Relaxed structures: Mg5Zn2O7

In Mg5Zn2O7, every O atom was replaced by S or Se. Each began in the structure of Mg5Zn2O7, and the atoms and the lattice relaxed within its symmetry.

Mg5Zn2O7 (Immm), relaxed in PBEsol (VASP):
{"group": "Immm", "cell": {"a": 2.992, "b": 4.227, "c": 20.936}, "sites": [["Mg", "2c", 0, 0, 0.5], ["Mg", "4i", 0, 0, 0.2151], ["Mg", "4i", 0, 0, 0.3573], ["O", "2b", 0, 0.5, 0.5], ["O", "4j", 0, 0.5, 0.0715], ["O", "4j", 0, 0.5, 0.214], ["O", "4j", 0, 0.5, 0.3548], ["Zn", "4i", 0, 0, 0.0724]]}

Mg5Zn2O7 (Immm), relaxed in vdW-DF-cx (SIESTA):
{"group": "Immm", "cell": {"a": 3.019, "b": 4.265, "c": 21.106}, "sites": [["Mg", "2c", 0, 0, 0.5], ["Mg", "4i", 0, 0, 0.2148], ["Mg", "4i", 0, 0, 0.3577], ["O", "2b", 0, 0.5, 0.5], ["O", "4j", 0, 0.5, 0.0714], ["O", "4j", 0, 0.5, 0.214], ["O", "4j", 0, 0.5, 0.3554], ["Zn", "4i", 0, 0, 0.0721]]}

Mg5Zn2S7 (Immm), relaxed in PBEsol (VASP):
{"group": "Immm", "cell": {"a": 3.631, "b": 5.14, "c": 25.397}, "sites": [["Mg", "2c", 0, 0, 0.5], ["Mg", "4i", 0, 0, 0.2133], ["Mg", "4i", 0, 0, 0.3581], ["S", "2b", 0, 0.5, 0.5], ["S", "4j", 0, 0.5, 0.0711], ["S", "4j", 0, 0.5, 0.2145], ["S", "4j", 0, 0.5, 0.3603], ["Zn", "4i", 0, 0, 0.0704]]}

Mg5Zn2S7 (Immm), relaxed in vdW-DF-cx (SIESTA):
{"group": "Immm", "cell": {"a": 3.68, "b": 5.202, "c": 25.728}, "sites": [["Mg", "2c", 0, 0, 0.5], ["Mg", "4i", 0, 0, 0.2133], ["Mg", "4i", 0, 0, 0.3581], ["S", "2b", 0, 0.5, 0.5], ["S", "4j", 0, 0.5, 0.0711], ["S", "4j", 0, 0.5, 0.2145], ["S", "4j", 0, 0.5, 0.36], ["Zn", "4i", 0, 0, 0.0703]]}

Mg5Zn2Se7 (Immm), relaxed in PBEsol (VASP):
{"group": "Immm", "cell": {"a": 3.82, "b": 5.405, "c": 26.721}, "sites": [["Mg", "2c", 0, 0, 0.5], ["Mg", "4i", 0, 0, 0.213], ["Mg", "4i", 0, 0, 0.3578], ["Se", "2b", 0, 0.5, 0.5], ["Se", "4j", 0, 0.5, 0.0712], ["Se", "4j", 0, 0.5, 0.2148], ["Se", "4j", 0, 0.5, 0.3609], ["Zn", "4i", 0, 0, 0.0701]]}

Mg5Zn2Se7 (Immm), relaxed in vdW-DF-cx (SIESTA):
{"group": "Immm", "cell": {"a": 3.876, "b": 5.482, "c": 27.113}, "sites": [["Mg", "2c", 0, 0, 0.5], ["Mg", "4i", 0, 0, 0.2132], ["Mg", "4i", 0, 0, 0.3581], ["Se", "2b", 0, 0.5, 0.5], ["Se", "4j", 0, 0.5, 0.071], ["Se", "4j", 0, 0.5, 0.2144], ["Se", "4j", 0, 0.5, 0.3602], ["Zn", "4i", 0, 0, 0.0702]]}
